Monoclinic Bi3SbGa2Te9 from first principles

The starting structure is that of Bi2Te3 (R-3m), with 1/3 of the Bi replaced by Ga and 1/6 of the Bi replaced by Sb in one ordered arrangement.

Structure relaxed by r2SCAN+rVV10 in our DFT code. Also run on that structure: the hybrid HSE06 (VASP). Relaxed separately: rVV10 (our DFT code).

Computing times, on virtual CPUs of a shared AMD EPYC server
Method | k-points | One run
r2SCAN+rVV10 (our DFT code) | 6×6×3 | 97 s on 6 CPUs
r2SCAN+rVV10 (VASP) | 6×6×3 | not given
rVV10 (our DFT code) | 6×6×3 | 2.4 min on 2 CPUs
MS1 (VASP) | 6×6×3 | not given
r2SCAN (our DFT code) | 6×6×3 | 1.8 min on 2 CPUs
HSE06 (VASP) | 3×3×2 | not given
HSE03 (our DFT code) | 4×4×2 | 1.9 min on 6 CPUs
One run is the wall time to compute the 15-atom cell from scratch, at fixed geometry with those k-points, plus any analysis of its bands, orbitals and charges, which differs between methods. Semilocal runs correct the energies, forces and stresses of HSE03 (our DFT code) for a coarse k-mesh, and a single run's time leaves them out.

Spin-orbit coupling is left out of the properties listed below, though the crystal holds Bi, Sb and Te. A review of the runs doubts the band gap from rVV10 (our DFT code), as the k-points may have missed a band edge, or a crossing of bands.

data_Bi3SbGa2Te9
_symmetry_space_group_name_H-M 'Cm'
_symmetry_Int_Tables_number 8
_cell_length_a 22.087
_cell_length_b 4.26
_cell_length_c 11.637
_cell_angle_alpha 90
_cell_angle_beta 113.66
_cell_angle_gamma 90
loop_
_atom_site_label
_atom_site_fract_x
_atom_site_fract_y
_atom_site_fract_z
Ga1 0.0763 0 0.7771
Ga2 0.9508 0 0.2344
Sb1 0.2559 0 0.1604
Te1 0.5177 0 0.3666
Te2 0.9875 0 0.0412
Te3 0.1412 0 0.6317
Te4 0.8499 0 0.3084
Te5 0.3252 0 0.9897
Te6 0.4915 0 0.6747
Te7 0.1964 0 0.3592
Te8 0.649 0 0.977
Te9 0.8178 0 0.6471
Bi1 0.4051 0 0.8201
Bi2 0.7359 0 0.8058
Bi3 0.5999 0 0.2065

Property | r2SCAN+rVV10 | HSE06 | rVV10
Band gap (eV) | 0.30 | 0.56 | 0.16
Formation energy (eV/atom) | −0.209 | n/a | −0.164
Volume per atom (Å³) | 33.43 | n/a | 34.54
Harmonic-mean electron mass (m_e) | 0.506 | n/a | n/a
Harmonic-mean hole mass (m_e) | 0.38 | n/a | n/a

In r2SCAN+rVV10 the gap is indirect; the valence edge is mainly Te p; the conduction edge is mainly Te p and Ga s.